Computed properties of LaAg7O12 (Im-3)

This crystal was derived from LaCu7O12 (Im-3) by replacing Cu by Ag.

r2SCAN: meta-GGA DFT (VASP), gave the structure
HSE06: hybrid DFT (VASP), at the r2SCAN geometry
MACE-MPA-0: machine-learned potential, relaxed for itself

Computing times, on virtual CPUs of a shared Intel Xeon server
Method | k-points | One run
r2SCAN (VASP) | 6×6×6 | 4 min on 16 CPUs
mBEEF (VASP) | 6×6×6 | 5.3 min on 6 CPUs
HSE06 (VASP) | 6×6×6 | 95 min on 16 CPUs
MACE-MPA-0 | n/a | 1 s on 1 CPU
One run is the wall time to compute the 20-atom cell from scratch, at fixed geometry with those k-points, plus any analysis of its bands, orbitals and charges, which differs between methods. HSE06 (VASP) takes its exact exchange from every second k-point along each axis.

HSE06 tends to make a metal's bands too wide and its moments too large, so a GGA is often nearer to measurement. The density of states is a broadened average over interpolated bands, and can be 20% or more from the value at the Fermi level itself.

The crystal is cubic, Im-3 (No. 204), with a = 7.863 Å. Its sites are O 24g (0, 0.303, 0.168); Ag 6b (0, 0, 1/2), 8c (1/4, 1/4, 1/4); La 2a (0, 0, 0).

Property | Method and value
Formation energy (eV/atom) | r2SCAN gives −0.584, MACE-MPA-0 gives −0.552
Volume per atom (Å³) | r2SCAN gives 12.16, MACE-MPA-0 gives 12.66
Bulk modulus (GPa) | MACE-MPA-0 gives 127
Density of states within 0.4 eV of E_F (states/eV per atom) | r2SCAN gives 0.31, HSE06 gives 0.21

It has no band gap in r2SCAN, and the states at the Fermi level are mainly O p and Ag d. It has none in HSE06 either.

At 0 K, MACE-MPA-0 finds no imaginary vibration at the zone centre.